W5Ta3Mo (Imm2)

W5Ta3Mo was built from W5Mo4 (I4/mmm) by replacing 75% of the Mo by Ta in an ordered pattern.

r2SCAN: meta-GGA DFT (VASP), gave the structure
MACE-MPA-0: machine-learned potential, relaxed for itself

Computing times, on virtual CPUs of a shared AMD EPYC server
Method | k-points | One run
r2SCAN (VASP) | 11×11×11 | 4.2 min on 16 CPUs
OFR2 (VASP) | 11×11×11 | 4.7 min on 8 CPUs
MACE-MPA-0 | n/a | under 1 s on 1 CPU
One run is the wall time to compute the 9-atom cell from scratch, at fixed geometry with those k-points, plus any analysis of its bands, orbitals and charges, which differs between methods.

The density of states is a broadened average over interpolated bands, and can be 20% or more from the value at the Fermi level itself.

data_W5Ta3Mo
_symmetry_space_group_name_H-M 'Imm2'
_symmetry_Int_Tables_number 44
_cell_length_a 3.203
_cell_length_b 9.617
_cell_length_c 9.648
_cell_angle_alpha 90
_cell_angle_beta 90
_cell_angle_gamma 90
loop_
_atom_site_label
_atom_site_fract_x
_atom_site_fract_y
_atom_site_fract_z
Ta1 0 0.3312 0.0028
Mo1 0 0 0.6718
Ta2 0 0 0.3279
W1 0 0 0.9998
W2 0 0.3332 0.6661
W3 0 0.3359 0.3314

Property | r2SCAN | MACE-MPA-0
Formation energy (eV/atom) | −0.094 | −0.098
Volume per atom (Å³) | 16.51 | 16.68
Bulk modulus (GPa) | n/a | 327
Density of states within 0.4 eV of E_F (states/eV per atom) | 0.47 | n/a

It has no band gap in r2SCAN, and the states at the Fermi level are mainly W d and Ta d.

At 0 K, MACE-MPA-0 finds no imaginary vibration in a supercell of 36 atoms. Its r2SCAN energy of mixing from W5Mo4 and W5Ta4 in the I4/mmm structure is −41 meV/atom.